Relaxed structures: Ru

Biaxial strain was applied to pure Ru in the (0001) plane. Positive strain is tensile. The atoms and the rest of the lattice relaxed, so that the only stress is the imposed one.

Ru (P63/mmc), relaxed in optB86b-vdW (VASP):
{"group": "P6_3/mmc", "cell": {"a": 2.702, "c": 4.267}, "sites": [["Ru", "2c", "1/3", "2/3", 0.25]]}

Ru (P63/mmc), +0.75% biaxial strain in the (0001) plane, relaxed in r2SCAN (VASP):
{"group": "P6_3/mmc", "cell": {"a": 2.726, "c": 4.253}, "sites": [["Ru", "2c", "1/3", "2/3", 0.25]]}

Ru (P63/mmc), +0.75% biaxial strain in the (0001) plane, relaxed in PBEsol (GPAW):
{"group": "P6_3/mmc", "cell": {"a": 2.708, "c": 4.231}, "sites": [["Ru", "2c", "1/3", "2/3", 0.25]]}

Ru (P63/mmc), +0.75% biaxial strain in the (0001) plane, relaxed in optB86b-vdW (VASP):
{"group": "P6_3/mmc", "cell": {"a": 2.722, "c": 4.248}, "sites": [["Ru", "2c", "1/3", "2/3", 0.25]]}

Ru (P63/mmc), +0.75% biaxial strain in the (0001) plane, relaxed in rev-vdW-DF2 (CP2K):
{"group": "P6_3/mmc", "cell": {"a": 2.737, "c": 4.275}, "sites": [["Ru", "2c", "1/3", "2/3", 0.25]]}

Ru (P63/mmc), +1.5% biaxial strain in the (0001) plane, relaxed in r2SCAN (VASP):
{"group": "P6_3/mmc", "cell": {"a": 2.746, "c": 4.235}, "sites": [["Ru", "2c", "1/3", "2/3", 0.25]]}

Ru (P63/mmc), +1.5% biaxial strain in the (0001) plane, relaxed in PBEsol (GPAW):
{"group": "P6_3/mmc", "cell": {"a": 2.729, "c": 4.213}, "sites": [["Ru", "2c", "1/3", "2/3", 0.25]]}

Ru (P63/mmc), +1.5% biaxial strain in the (0001) plane, relaxed in optB86b-vdW (VASP):
{"group": "P6_3/mmc", "cell": {"a": 2.742, "c": 4.229}, "sites": [["Ru", "2c", "1/3", "2/3", 0.25]]}

Ru (P63/mmc), +1.5% biaxial strain in the (0001) plane, relaxed in rev-vdW-DF2 (CP2K):
{"group": "P6_3/mmc", "cell": {"a": 2.757, "c": 4.257}, "sites": [["Ru", "2c", "1/3", "2/3", 0.25]]}

Ru (P63/mmc), +2.25% biaxial strain in the (0001) plane, relaxed in r2SCAN (VASP):
{"group": "P6_3/mmc", "cell": {"a": 2.766, "c": 4.217}, "sites": [["Ru", "2c", "1/3", "2/3", 0.25]]}

Ru (P63/mmc), +2.25% biaxial strain in the (0001) plane, relaxed in PBEsol (GPAW):
{"group": "P6_3/mmc", "cell": {"a": 2.749, "c": 4.195}, "sites": [["Ru", "2c", "1/3", "2/3", 0.25]]}

Ru (P63/mmc), +2.25% biaxial strain in the (0001) plane, relaxed in optB86b-vdW (VASP):
{"group": "P6_3/mmc", "cell": {"a": 2.763, "c": 4.211}, "sites": [["Ru", "2c", "1/3", "2/3", 0.25]]}

Ru (P63/mmc), +2.25% biaxial strain in the (0001) plane, relaxed in rev-vdW-DF2 (CP2K):
{"group": "P6_3/mmc", "cell": {"a": 2.778, "c": 4.239}, "sites": [["Ru", "2c", "1/3", "2/3", 0.25]]}

Ru (P63/mmc), +2.25% biaxial strain in the (0001) plane, other dimensions held, relaxed in r2SCAN (VASP):
{"group": "P6_3/mmc", "cell": {"a": 2.766, "c": 4.273}, "sites": [["Ru", "2c", "1/3", "2/3", 0.25]]}

Ru (P63/mmc), +2.25% biaxial strain in the (0001) plane, other dimensions held, relaxed in PBEsol (GPAW):
{"group": "P6_3/mmc", "cell": {"a": 2.749, "c": 4.249}, "sites": [["Ru", "2c", "1/3", "2/3", 0.25]]}

Ru (P63/mmc), +2.25% biaxial strain in the (0001) plane, other dimensions held, relaxed in optB86b-vdW (VASP):
{"group": "P6_3/mmc", "cell": {"a": 2.763, "c": 4.266}, "sites": [["Ru", "2c", "1/3", "2/3", 0.25]]}

Ru (P63/mmc), +2.25% biaxial strain in the (0001) plane, other dimensions held, relaxed in rev-vdW-DF2 (CP2K):
{"group": "P6_3/mmc", "cell": {"a": 2.778, "c": 4.294}, "sites": [["Ru", "2c", "1/3", "2/3", 0.25]]}
